Tetragonal In4AlP4Sb from first principles

The starting structure is that of InP (F-43m), with 1/5 of the P replaced by Sb and 1/5 of the In replaced by Al in one ordered arrangement.

We optimised the atoms and lattice with plane-wave PBEsol in GPAW, keeping the symmetry. We then ran the hybrid PBE0@PBE (GPAW) on the result. For comparison we relaxed it with the machine-learned potential MACE-MPA-0.

Computing times, on virtual CPUs of a shared server
Method | k-points | One run
PBEsol (GPAW) | 5×5×5 | 3 min on 2 CPUs
PBE0@PBE (GPAW) | 3×3×3 | 2.7 min on 4 CPUs
MACE-MPA-0 | n/a | under 1 s on 1 CPU
One run is the wall time to compute the 10-atom cell from scratch, at fixed geometry with those k-points, plus any analysis of its bands, orbitals and charges, which differs between methods.

The formation energy's elemental references include orthorhombic P.

Tetragonal, I-4 (No. 82), with a = 9.323 Å, c = 5.904 Å
Al 2a (0, 0, 0)
P 8g (0.095, 0.186, 0.236)
In 8g (0.215, 0.392, 0.022)
Sb 2d (1/2, 0, 1/4)

Al has 4 P at 2.39 Å; In has 3 P at 2.54 to 2.56 and 1 Sb at 2.76 Å.

Property | PBEsol | PBE0@PBE | MACE-MPA-0
Band gap (eV) | 0.80 | 2.16 | n/a
Formation energy (eV/atom) | −0.239 | n/a | −0.263
Volume per atom (Å³) | 25.66 | n/a | 26.70
Bulk modulus (GPa) | 65 | n/a | 68
Harmonic-mean electron mass (m_e) | 0.065 | n/a | n/a
Harmonic-mean hole mass (m_e) | 0.15 | n/a | n/a
Shear modulus (GPa) | 32 | n/a | 29
Highest TO phonon at Γ (cm⁻¹) | 398 | n/a | 380

In PBEsol the gap is direct; the valence edge is mainly P p and Sb p; the conduction edge is mainly P s and In s.

At 0 K, PBEsol finds no imaginary vibration at the zone centre.